Relaxed structures: FeNiP2Br2

Hydrostatic pressure was applied to FeNiP2Br2. The atoms and the lattice relaxed at each pressure.

FeNiP2Br2 (Pm), at 3 GPa, relaxed in PBEsol (VASP):
{"group": "Pm", "cell": {"a": 5.162, "b": 3.355, "c": 5.582, "beta": 92.37}, "sites": [["Br", "1a", 0.7123, 0, 0.8627], ["Br", "1b", 0.8254, 0.5, 0.3632], ["Fe", "1b", 0.047, 0.5, 0.9908], ["Ni", "1a", 0.4306, 0, 0.5003], ["P", "1a", 0.2615, 0, 0.1327], ["P", "1b", 0.2232, 0.5, 0.6503]]}

FeNiP2Br2 (Pm), at 6 GPa, relaxed in PBEsol (VASP):
{"group": "Pm", "cell": {"a": 5.085, "b": 3.328, "c": 5.55, "beta": 91.95}, "sites": [["Br", "1a", 0.7099, 0, 0.8645], ["Br", "1b", 0.8223, 0.5, 0.365], ["Fe", "1b", 0.0449, 0.5, 0.9912], ["Ni", "1a", 0.4355, 0, 0.498], ["P", "1a", 0.2642, 0, 0.1315], ["P", "1b", 0.2233, 0.5, 0.6497]]}

FeNiP2Br2 (Pm), at 9 GPa, relaxed in PBEsol (VASP):
{"group": "Pm", "cell": {"a": 5.024, "b": 3.303, "c": 5.521, "beta": 91.71}, "sites": [["Br", "1a", 0.7079, 0, 0.8657], ["Br", "1b", 0.8209, 0.5, 0.3663], ["Fe", "1b", 0.0432, 0.5, 0.9916], ["Ni", "1a", 0.4388, 0, 0.4966], ["P", "1a", 0.2666, 0, 0.1306], ["P", "1b", 0.2226, 0.5, 0.6491]]}
